Crystal record: Tm3CoGa8Ge2 (Pmmm)

The starting structure is that of Ce3NiGa10 (Pmmm), with Ce replaced by Tm, Ni replaced by Co, and the Ga on one of its sites replaced by Ge.

VASP relaxed the atoms and the lattice in PBE, with PBE PAW potentials (Co, Ga_d, Ge_d, Tm_3), a 520 eV cutoff, Gaussian smearing of 0.1 eV and 7×7×2 k-points along the computed cell's own vectors. The spins are collinear and spin–orbit coupling is left out, so no moment has an orbital part. An atom's moment is the part within a sphere round it, so the atoms' moments needn't add up to the cell's.

Computing times, on virtual CPUs of a shared Intel Xeon server
Method | k-points | Work | Runs | Total CPU time
PBE (VASP) | 7×7×2 | 1 cell of 14 atoms, relaxed | 13 | 34 h
A total includes any relaxation, mostly from another method's geometry, and further runs for band edges, spin states, other properties or references, whose cells and meshes can differ.

A machine-learned potential finds that the relaxed structure, once disturbed, distorts and gains about 23 meV per atom or more. The 4f electrons of Tm are frozen in the core, as in Tm³⁺, so no computed moment includes theirs. By Hund's rules the free ion has 7 μB, from spin and orbit together, and a crystal's field can lower that. The PBE formation energy is against the pure elements, each relaxed by the same method, and has no fitted corrections. In a test on known compounds, such values lay typically 0.05 eV per atom from measured enthalpies, and over 0.18 in one case of ten. It doesn't show whether the crystal is stable against other compounds.

The crystal is orthorhombic, Pmmm (No. 47), with a = 4.034 Å, b = 4.230 Å, c = 15.473 Å. These and the sites are of the conventional cell, and the computed one has 14 atoms.

Element | Site | Position | Spin moment in PBE, without the 4f electrons of Tm (μB)
Co | 1a | 0, 0, 0 | 0.00
Ga | 2t | 1/2, 1/2, 0.1901 | 0.00
Ga | 2t | 1/2, 1/2, 0.3446 | 0.00
Ga | 2s | 1/2, 0, 0.0877 | 0.00
Ga | 2r | 0, 1/2, 0.0845 | 0.00
Ge | 2s | 1/2, 0, 0.4207 | 0.00
Tm | 1g | 0, 1/2, 1/2 | 0.00
Tm | 2q | 0, 0, 0.2530 | 0.00

Net spin moment of the 14-atom cell, without the 4f electrons of Tm: PBE gives 0.00 μB
Formation energy: PBE gives −0.394 eV/atom
Volume: PBE gives 18.86 Å³ per atom

In PBE the state given has no atom with a moment of 0.1 μB or more, and no gap or one of under 0.1 eV. Its spins started with sizes of 2.5 μB on Co. The crystal was first relaxed from a start with parallel spins, and two other patterns of signs were then tried at that geometry. Both ended with much the same moments as the first. An order that wasn't tried may lie lower. The relaxation kept the symmetry of the atoms and their starting spins. Any distortions of under 0.02 Å were then averaged out.